Relaxed structures: TiRu

A uniaxial stress strained TiRu along [111]. Positive strain is tensile. The atoms and the rest of the lattice relaxed, so that the only stress is the imposed one.

TiRu (Pm-3m), relaxed in OFR2 (VASP):
{"group": "Pm-3m", "cell": {"a": 3.055}, "sites": [["Ru", "1b", 0.5, 0.5, 0.5], ["Ti", "1a", 0, 0, 0]]}

TiRu (Pm-3m), -1.5% uniaxial strain along [111], relaxed in LDA (VASP):
{"group": "R-3m", "cell": {"a": 4.296, "c": 5.156}, "sites": [["Ru", "3b", 0, 0, 0.5], ["Ti", "3a", 0, 0, 0]]}

TiRu (Pm-3m), -1.5% uniaxial strain along [111], relaxed in OFR2 (VASP):
{"group": "R-3m", "cell": {"a": 4.341, "c": 5.211}, "sites": [["Ru", "3b", 0, 0, 0.5], ["Ti", "3a", 0, 0, 0]]}

TiRu (Pm-3m), -1.5% uniaxial strain along [111], relaxed in r2SCAN+SOC (our DFT code):
{"group": "R-3m", "cell": {"a": 4.358, "c": 5.232}, "sites": [["Ru", "3b", 0, 0, 0.5], ["Ti", "3a", 0, 0, 0]]}

TiRu (Pm-3m), -3% uniaxial strain along [111], relaxed in r2SCAN (our DFT code):
{"group": "R-3m", "cell": {"a": 4.381, "c": 5.152}, "sites": [["Ru", "3b", 0, 0, 0.5], ["Ti", "3a", 0, 0, 0]]}

TiRu (Pm-3m), -3% uniaxial strain along [111], relaxed in PBEsol (our DFT code):
{"group": "R-3m", "cell": {"a": 4.352, "c": 5.118}, "sites": [["Ru", "3b", 0, 0, 0.5], ["Ti", "3a", 0, 0, 0]]}

TiRu (Pm-3m), -3% uniaxial strain along [111], relaxed in LDA (VASP):
{"group": "R-3m", "cell": {"a": 4.319, "c": 5.078}, "sites": [["Ru", "3b", 0, 0, 0.5], ["Ti", "3a", 0, 0, 0]]}

TiRu (Pm-3m), -3% uniaxial strain along [111], relaxed in OFR2 (VASP):
{"group": "R-3m", "cell": {"a": 4.363, "c": 5.132}, "sites": [["Ru", "3b", 0, 0, 0.5], ["Ti", "3a", 0, 0, 0]]}

TiRu (Pm-3m), -3% uniaxial strain along [111], relaxed in r2SCAN+SOC (our DFT code):
{"group": "R-3m", "cell": {"a": 4.381, "c": 5.152}, "sites": [["Ru", "3b", 0, 0, 0.5], ["Ti", "3a", 0, 0, 0]]}

TiRu (Pm-3m), -3% uniaxial strain along [111], relaxed in HSE06 (our DFT code):
{"group": "R-3m", "cell": {"a": 4.359, "c": 5.131}, "sites": [["Ru", "3b", 0, 0, 0.5], ["Ti", "3a", 0, 0, 0]]}

TiRu (Pm-3m), -4.5% uniaxial strain along [111], relaxed in r2SCAN (our DFT code):
{"group": "R-3m", "cell": {"a": 4.403, "c": 5.072}, "sites": [["Ru", "3b", 0, 0, 0.5], ["Ti", "3a", 0, 0, 0]]}

TiRu (Pm-3m), -4.5% uniaxial strain along [111], relaxed in PBEsol (our DFT code):
{"group": "R-3m", "cell": {"a": 4.375, "c": 5.039}, "sites": [["Ru", "3b", 0, 0, 0.5], ["Ti", "3a", 0, 0, 0]]}

TiRu (Pm-3m), -4.5% uniaxial strain along [111], relaxed in LDA (VASP):
{"group": "R-3m", "cell": {"a": 4.342, "c": 4.999}, "sites": [["Ru", "3b", 0, 0, 0.5], ["Ti", "3a", 0, 0, 0]]}

TiRu (Pm-3m), -4.5% uniaxial strain along [111], relaxed in OFR2 (VASP):
{"group": "R-3m", "cell": {"a": 4.386, "c": 5.053}, "sites": [["Ru", "3b", 0, 0, 0.5], ["Ti", "3a", 0, 0, 0]]}

TiRu (Pm-3m), -4.5% uniaxial strain along [111], relaxed in r2SCAN+SOC (our DFT code):
{"group": "R-3m", "cell": {"a": 4.403, "c": 5.073}, "sites": [["Ru", "3b", 0, 0, 0.5], ["Ti", "3a", 0, 0, 0]]}

TiRu (Pm-3m), -4.5% uniaxial strain along [111], relaxed in HSE06 (our DFT code):
{"group": "R-3m", "cell": {"a": 4.379, "c": 5.052}, "sites": [["Ru", "3b", 0, 0, 0.5], ["Ti", "3a", 0, 0, 0]]}

TiRu (Pm-3m), -4.5% uniaxial strain along [111], other dimensions held, relaxed in r2SCAN (our DFT code):
{"group": "R-3m", "cell": {"a": 4.337, "c": 5.072}, "sites": [["Ru", "3b", 0, 0, 0.5], ["Ti", "3a", 0, 0, 0]]}

TiRu (Pm-3m), -4.5% uniaxial strain along [111], other dimensions held, relaxed in PBEsol (our DFT code):
{"group": "R-3m", "cell": {"a": 4.308, "c": 5.039}, "sites": [["Ru", "3b", 0, 0, 0.5], ["Ti", "3a", 0, 0, 0]]}

TiRu (Pm-3m), -4.5% uniaxial strain along [111], other dimensions held, relaxed in LDA (VASP):
{"group": "R-3m", "cell": {"a": 4.274, "c": 4.999}, "sites": [["Ru", "3b", 0, 0, 0.5], ["Ti", "3a", 0, 0, 0]]}

TiRu (Pm-3m), -4.5% uniaxial strain along [111], other dimensions held, relaxed in OFR2 (VASP):
{"group": "R-3m", "cell": {"a": 4.32, "c": 5.053}, "sites": [["Ru", "3b", 0, 0, 0.5], ["Ti", "3a", 0, 0, 0]]}

TiRu (Pm-3m), -4.5% uniaxial strain along [111], other dimensions held, relaxed in r2SCAN+SOC (our DFT code):
{"group": "R-3m", "cell": {"a": 4.337, "c": 5.073}, "sites": [["Ru", "3b", 0, 0, 0.5], ["Ti", "3a", 0, 0, 0]]}

TiRu (Pm-3m), -4.5% uniaxial strain along [111], other dimensions held, relaxed in HSE06 (our DFT code):
{"group": "R-3m", "cell": {"a": 4.319, "c": 5.052}, "sites": [["Ru", "3b", 0, 0, 0.5], ["Ti", "3a", 0, 0, 0]]}
